Relaxed structures: Sr2SnO4

In Sr2SnO4, one Sr atom in 8 was replaced by Na, Ca or Bi. All runs used one cell of 28 atoms, in which the atoms and the lattice relaxed.

Na substituting for Sr in Sr2SnO4 (P42/ncm), 1 in 8, spin-polarized, relaxed in r2SCAN:
28
Lattice="5.7657 0.0002 0.0059 0.0002 5.7657 0.0059 0.0123 0.0123 12.4828" pbc="T T T"
O 4.54 1.657 1.091
O 1.214 4.097 1.104
Sr 1.38 1.513 1.261
Sr 4.396 4.263 1.267
O 2.885 5.768 2.812
O 0.003 0.004 3.126
Sn 4.326 1.444 3.119
O 2.887 2.886 3.132
Sn 1.444 4.326 3.126
O 5.766 2.884 3.455
Sr 1.509 1.378 4.956
Sr 4.261 4.391 4.962
O 4.109 1.226 5.152
O 1.654 4.537 5.167
O 1.233 1.683 7.344
O 4.566 4.115 7.35
Sr 4.382 1.5 7.531
Sr 1.369 4.252 7.584
O 2.842 5.725 9.015
O 5.666 0.117 9.328
O 3 2.783 9.328
Sn 1.455 1.439 9.381
Sn 4.322 4.338 9.387
O 0.092 2.975 9.708
Sr 4.281 1.398 11.192
Na 1.544 4.427 11.259
O 1.674 1.211 11.389
O 4.094 4.557 11.394

Na substituting for Sr in Sr2SnO4 (P42/ncm), 1 in 8, spin-polarized, relaxed in PBEsol:
28
Lattice="5.7882 -0.0032 0.0061 -0.0032 5.7882 0.0061 0.0129 0.0129 12.3231" pbc="T T T"
O 4.599 1.703 1.064
O 1.164 4.06 1.094
Sr 1.369 1.538 1.241
Sr 4.43 4.261 1.247
O 2.892 5.788 2.707
O 0.003 0.006 3.092
Sn 4.343 1.447 3.08
O 2.898 2.896 3.098
Sn 1.446 4.341 3.092
O 5.786 2.891 3.491
Sr 1.534 1.363 4.893
Sr 4.255 4.426 4.899
O 4.08 1.184 5.099
O 1.701 4.597 5.118
O 1.204 1.722 7.235
O 4.615 4.097 7.241
Sr 4.422 1.526 7.442
Sr 1.356 4.251 7.498
O 2.864 5.76 8.828
O 5.695 0.108 9.192
O 3.003 2.799 9.192
Sn 1.46 1.442 9.266
Sn 4.334 4.353 9.272
O 0.074 2.969 9.617
Sr 4.276 1.38 11.041
Na 1.558 4.454 11.133
O 1.727 1.188 11.256
O 4.08 4.62 11.262

Na substituting for Sr in Sr2SnO4 (P42/ncm), 1 in 8, spin-polarized, relaxed in r2SCAN+rVV10:
28
Lattice="5.7403 0.0007 0.006 0.0007 5.7403 0.006 0.0124 0.0124 12.4622" pbc="T T T"
O 4.512 1.643 1.086
O 1.221 4.091 1.092
Sr 1.378 1.5 1.26
Sr 4.371 4.249 1.266
O 2.873 5.743 2.818
O 5.743 0.004 3.125
Sn 4.307 1.438 3.114
O 2.874 2.873 3.125
Sn 1.437 4.307 3.119
O 5.741 2.871 3.439
Sr 1.497 1.376 4.949
Sr 4.246 4.367 4.955
O 4.098 1.228 5.146
O 1.639 4.509 5.162
O 1.233 1.67 7.329
O 4.541 4.103 7.335
Sr 4.358 1.488 7.517
Sr 1.367 4.237 7.568
O 2.826 5.696 9.008
O 5.637 0.123 9.314
O 2.993 2.767 9.314
Sn 1.448 1.434 9.367
Sn 4.305 4.319 9.373
O 0.102 2.971 9.695
Sr 4.267 1.397 11.175
Na 1.534 4.403 11.237
O 1.661 1.208 11.375
O 4.078 4.532 11.38

Na substituting for Sr in Sr2SnO4 (P42/ncm), 1 in 8, spin-polarized, relaxed in HSE06:
28
Lattice="5.7559 0.0338 0.0009 0.0338 5.7559 0.0009 0.0015 0.0015 12.4631" pbc="T T T"
O 4.564 1.703 1.084
O 1.196 4.057 1.103
Sr 1.386 1.521 1.288
Sr 4.416 4.281 1.288
O 2.911 5.772 2.777
O 5.753 0.036 3.116
Sn 4.325 1.464 3.115
O 2.897 2.892 3.116
Sn 1.457 4.318 3.103
O 5.765 2.904 3.472
Sr 1.516 1.369 4.949
Sr 4.264 4.411 4.95
O 4.082 1.221 5.136
O 1.691 4.552 5.137
O 1.192 1.724 7.33
O 4.619 4.087 7.331
Sr 4.39 1.528 7.493
Sr 1.38 4.241 7.53
O 2.877 5.738 8.882
O 5.659 0.143 9.341
Sn 1.463 1.437 9.326
O 3.004 2.798 9.341
Sn 4.332 4.358 9.327
O 0.101 2.962 9.843
Sr 4.305 1.444 11.167
Na 1.514 4.375 11.253
O 1.794 1.085 11.355
O 3.98 4.689 11.356

Ca substituting for Sr in Sr2SnO4 (P42/ncm), 1 in 8, relaxed in r2SCAN:
28
Lattice="5.754 -0.0083 0.014 -0.0083 5.754 0.014 0.0293 0.0293 12.4657" pbc="T T T"
O 1.247 4.128 1.026
O 4.537 1.655 1.093
Sr 1.377 1.516 1.268
Sr 4.389 4.25 1.282
O 2.886 0.005 2.789
Sn 4.321 1.44 3.113
O 2.879 2.883 3.111
Sn 1.444 4.325 3.094
O 0.002 5.76 3.111
O 0.007 2.889 3.407
Sr 1.499 1.381 4.949
Sr 4.254 4.372 4.963
O 4.112 1.231 5.143
O 1.647 4.528 5.141
O 1.245 1.682 7.347
O 4.555 4.117 7.361
Sr 4.35 1.469 7.523
Sr 1.362 4.243 7.533
O 2.745 5.626 9.081
O 5.605 0.18 9.375
Sn 1.451 1.463 9.387
O 3.061 2.724 9.375
Sn 4.336 4.324 9.401
O 0.221 3.102 9.784
Sr 4.284 1.403 11.21
Ca 1.632 4.513 11.225
O 1.656 1.119 11.396
O 3.992 4.529 11.41

Ca substituting for Sr in Sr2SnO4 (P42/ncm), 1 in 8, relaxed in PBEsol:
28
Lattice="5.7694 -0.0121 0.0159 -0.0121 5.7694 0.0159 0.034 0.034 12.3231" pbc="T T T"
O 1.211 4.102 1.006
O 4.591 1.7 1.07
Sr 1.363 1.539 1.257
Sr 4.418 4.241 1.273
O 2.896 0.006 2.687
O 0.011 0.008 3.063
Sn 4.333 1.442 3.079
O 2.887 2.89 3.079
Sn 1.447 4.338 3.061
O 0.007 2.898 3.438
Sr 1.522 1.368 4.892
Sr 4.247 4.4 4.908
O 4.081 1.19 5.098
O 1.691 4.582 5.098
O 1.215 1.722 7.248
O 4.601 4.094 7.264
Sr 4.38 1.489 7.44
Sr 1.351 4.241 7.449
O 2.754 5.645 8.927
O 5.615 0.187 9.269
Sn 1.456 1.469 9.28
O 3.078 2.725 9.269
Sn 4.348 4.334 9.296
O 0.227 3.118 9.722
Sr 4.278 1.388 11.081
Ca 1.644 4.535 11.108
O 1.694 1.096 11.281
O 3.975 4.573 11.296

Ca substituting for Sr in Sr2SnO4 (P42/ncm), 1 in 8, relaxed in r2SCAN+rVV10:
28
Lattice="5.7292 -0.0076 0.0139 -0.0076 5.7292 0.0139 0.0291 0.0291 12.4473" pbc="T T T"
O 1.248 4.116 1.021
O 4.511 1.642 1.089
Sr 1.376 1.506 1.266
Sr 4.367 4.237 1.279
O 2.874 0.005 2.793
Sn 4.302 1.434 3.108
O 2.867 2.871 3.107
Sn 1.438 4.306 3.089
O 0.002 5.735 3.107
O 0.007 2.876 3.395
Sr 1.488 1.379 4.942
Sr 4.24 4.349 4.956
O 4.101 1.233 5.139
O 1.633 4.502 5.137
O 1.245 1.669 7.332
O 4.53 4.106 7.346
Sr 4.327 1.459 7.51
Sr 1.361 4.23 7.521
O 2.734 5.602 9.075
O 5.582 0.18 9.36
Sn 1.445 1.458 9.373
O 3.048 2.713 9.36
Sn 4.318 4.306 9.387
O 0.222 3.09 9.765
Sr 4.27 1.402 11.195
Ca 1.621 4.489 11.208
O 1.644 1.12 11.382
O 3.981 4.505 11.396

Ca substituting for Sr in Sr2SnO4 (P42/ncm), 1 in 8, relaxed in HSE06:
28
Lattice="5.7594 -0.0098 0.0137 -0.0098 5.7594 0.0137 0.0288 0.0288 12.4026" pbc="T T T"
O 1.229 4.113 1.027
O 4.559 1.674 1.09
Sr 1.368 1.527 1.261
Sr 4.402 4.242 1.274
O 2.889 0.005 2.75
Sn 4.324 1.44 3.097
O 2.881 2.885 3.095
Sn 1.444 4.329 3.079
O 0 5.766 3.095
O 0.007 2.891 3.416
Sr 1.511 1.372 4.924
Sr 4.246 4.386 4.938
O 4.097 1.212 5.115
O 1.667 4.551 5.112
O 1.231 1.698 7.312
O 4.573 4.106 7.326
Sr 4.364 1.48 7.486
Sr 1.354 4.238 7.493
O 2.745 5.629 9.015
O 5.608 0.18 9.329
Sn 1.451 1.464 9.338
O 3.064 2.723 9.329
Sn 4.338 4.326 9.352
O 0.218 3.103 9.746
Sr 4.277 1.392 11.153
Ca 1.636 4.52 11.169
O 1.67 1.11 11.335
O 3.985 4.544 11.349

Bi substituting for Sr in Sr2SnO4 (P42/ncm), 1 in 8, relaxed in r2SCAN:
28
Lattice="5.837 0.0013 0.0372 0.0013 5.837 0.0372 0.0786 0.0786 12.5402" pbc="T T T"
O 1.314 4.232 1.032
O 4.677 1.759 1.099
Sr 1.403 1.593 1.367
Sr 4.513 4.322 1.404
O 2.967 0.049 2.795
O 0.055 0.046 3.096
O 2.965 2.975 3.133
Sn 4.421 1.503 3.156
Sn 1.524 4.442 3.21
O 0.058 2.975 3.414
Sr 1.584 1.428 4.991
Sr 4.347 4.503 5.028
O 4.18 1.262 5.199
O 1.749 4.667 5.242
O 1.245 1.752 7.336
O 4.671 4.164 7.373
Sr 4.484 1.566 7.589
Sr 1.402 4.32 7.619
O 2.892 5.809 9.126
Sn 1.472 1.495 9.376
Sn 4.414 4.391 9.413
O 5.777 0.091 9.468
O 3.009 2.86 9.468
O 5.847 2.929 9.802
Sr 4.373 1.455 11.265
Bi 1.782 4.699 11.438
O 1.767 1.026 11.545
O 3.945 4.686 11.582

Bi substituting for Sr in Sr2SnO4 (P42/ncm), 1 in 8, relaxed in PBEsol:
28
Lattice="5.853 -0.0011 0.0338 -0.0011 5.853 0.0338 0.0725 0.0725 12.3746" pbc="T T T"
O 1.265 4.193 0.991
O 4.719 1.792 1.067
Sr 1.382 1.609 1.347
Sr 4.535 4.308 1.381
O 2.969 0.042 2.693
O 0.05 0.04 3.054
Sn 4.425 1.498 3.11
O 2.966 2.976 3.088
Sn 1.523 4.45 3.16
O 0.052 2.979 3.421
Sr 1.602 1.411 4.921
Sr 4.337 4.528 4.955
O 4.148 1.221 5.145
O 1.789 4.716 5.186
O 1.208 1.792 7.225
O 4.718 4.134 7.259
Sr 4.511 1.583 7.489
Sr 1.388 4.315 7.514
O 2.891 5.818 8.966
O 5.79 0.094 9.348
Sn 1.473 1.502 9.258
O 3.021 2.863 9.348
Sn 4.428 4.399 9.292
O 5.867 2.94 9.729
Sr 4.364 1.437 11.118
Bi 1.778 4.706 11.25
O 1.789 1.027 11.403
O 3.953 4.715 11.437

Bi substituting for Sr in Sr2SnO4 (P42/ncm), 1 in 8, relaxed in r2SCAN+rVV10:
28
Lattice="5.8121 0.0021 0.0356 0.0021 5.8121 0.0356 0.075 0.075 12.5098" pbc="T T T"
O 1.309 4.214 1.027
O 4.651 1.746 1.09
Sr 1.4 1.583 1.359
Sr 4.49 4.308 1.395
O 2.953 0.048 2.79
O 0.053 0.044 3.088
Sn 4.4 1.495 3.147
O 2.951 2.96 3.124
Sn 1.516 4.421 3.2
O 0.055 2.96 3.402
Sr 1.571 1.425 4.978
Sr 4.332 4.478 5.013
O 4.165 1.26 5.189
O 1.735 4.64 5.231
O 1.242 1.739 7.317
O 4.647 4.149 7.353
Sr 4.458 1.553 7.57
Sr 1.401 4.306 7.6
O 2.884 5.789 9.104
O 5.755 0.089 9.445
Sn 1.465 1.489 9.356
O 2.994 2.85 9.445
Sn 4.396 4.372 9.391
O 5.824 2.919 9.781
Sr 4.352 1.447 11.238
Bi 1.763 4.668 11.401
O 1.752 1.024 11.513
O 3.931 4.659 11.549

Bi substituting for Sr in Sr2SnO4 (P42/ncm), 1 in 8, relaxed in HSE06:
28
Lattice="5.8429 -0.0001 0.0398 -0.0001 5.8429 0.0398 0.0847 0.0847 12.4883" pbc="T T T"
O 1.311 4.232 1.026
O 4.7 1.778 1.1
Sr 1.396 1.606 1.366
Sr 4.528 4.317 1.406
O 2.974 0.053 2.77
O 0.06 0.05 3.083
Sn 4.428 1.507 3.145
O 2.971 2.982 3.123
Sn 1.529 4.451 3.198
O 0.062 2.983 3.414
Sr 1.601 1.422 4.973
Sr 4.344 4.522 5.013
O 4.172 1.25 5.177
O 1.768 4.689 5.219
O 1.237 1.769 7.305
O 4.69 4.158 7.345
Sr 4.501 1.579 7.56
Sr 1.396 4.317 7.587
O 2.885 5.807 9.088
Sn 1.473 1.498 9.334
O 5.778 0.094 9.431
O 3.015 2.857 9.431
Sn 4.419 4.394 9.374
O 5.847 2.926 9.768
Sr 4.377 1.455 11.222
Bi 1.8 4.722 11.399
O 1.784 1.018 11.506
O 3.939 4.705 11.546
